Crystal record: Ir3Pd (Pmmn)

Ir3Pd was built from Co3Ni (Pmmn) by replacing Ni by Pd, then replacing Co by Ir.

Method
We optimised the atoms and lattice with plane-wave r2SCAN in our DFT code, keeping the symmetry. For comparison we relaxed it with the hybrid HSE06 (our DFT code), PBEsol (our DFT code) and the machine-learned potential PET-OMat-S.

Computing times, on virtual CPUs of a shared AMD EPYC server
Method | k-points | One run
r2SCAN (our DFT code) | 10×8×9 | 2.4 min on 1 CPU
PBEsol (our DFT code) | 10×8×9 | 1.8 min on 1 CPU
r2SCAN (our DFT code, second run) | 10×8×9 | 2.7 min on 4 CPUs
MS-PBEl (VASP) | 10×8×9 | not given
HSEsol (our DFT code) | 8×7×7 | 74 s on 8 CPUs
HSE06 (our DFT code) | 8×7×7 | 67 s on 8 CPUs
PET-OMat-S | n/a | under 1 s on 1 CPU
PBEsol+DMFT (w2dynamics) | 8×8×6 | not given
One run is the wall time to compute the 8-atom cell from scratch, at fixed geometry with those k-points, plus any analysis of its bands, orbitals and charges, which differs between methods. DMFT's k-points and times are for primitive cells, which can have fewer atoms, and one run covers its bands and all the iterations of its loop.

HSE06 tends to make a metal's bands too wide and its moments too large, so a GGA is often nearer to measurement. The density of states is a broadened average over interpolated bands, and can be 20% or more from the value at the Fermi level itself.

Properties
Formation energy (eV/atom): r2SCAN gives 0.211, HSE06 gives 0.250, PBEsol gives 0.189, PET-OMat-S gives 0.179
Volume per atom (Å³): r2SCAN gives 14.40, HSE06 gives 14.20, PBEsol gives 14.20, PET-OMat-S gives 14.71
Bulk modulus (GPa): r2SCAN gives 319, PBEsol gives 333, PET-OMat-S gives 290
Density of states at E_F (states/eV per atom): r2SCAN gives 1.44, HSE06 gives 1.01, PBEsol gives 1.47
Shear modulus (GPa): r2SCAN gives 107, PBEsol gives 117, PET-OMat-S gives 88
Debye temperature from elasticity (K): r2SCAN gives 320, PBEsol gives 334, PET-OMat-S gives 292

It has no band gap in r2SCAN, and the states at the Fermi level are mainly Ir d. It has none in HSEsol or HSE06 either. Dynamical mean-field theory (PBEsol+DMFT in w2dynamics; U = 5.1 eV and J = 0.7 eV on Pd d) describes the paramagnet at 600 K. Such results depend on U and J. The paramagnet is a Fermi liquid. It has a mass enhancement of 1.0 and no large unscreened d moment.

Stability
At 0 K, PBEsol finds no imaginary vibration at the zone centre. In r2SCAN it is unstable against its elements.

Structure
The crystal is orthorhombic (Pmmn). Its primitive cell in POSCAR format:
Ir3Pd
1.0
4.4665 0 0
0 5.4748 0
0 0 4.7095
Ir Pd
6 2
Direct
0.5 0.5 0.1689
0 0 0.8311
0.5 0.7436 0.6622
0 0.7564 0.3378
0.5 0.2564 0.6622
0 0.2436 0.3378
0.5 0 0.1629
0 0.5 0.8371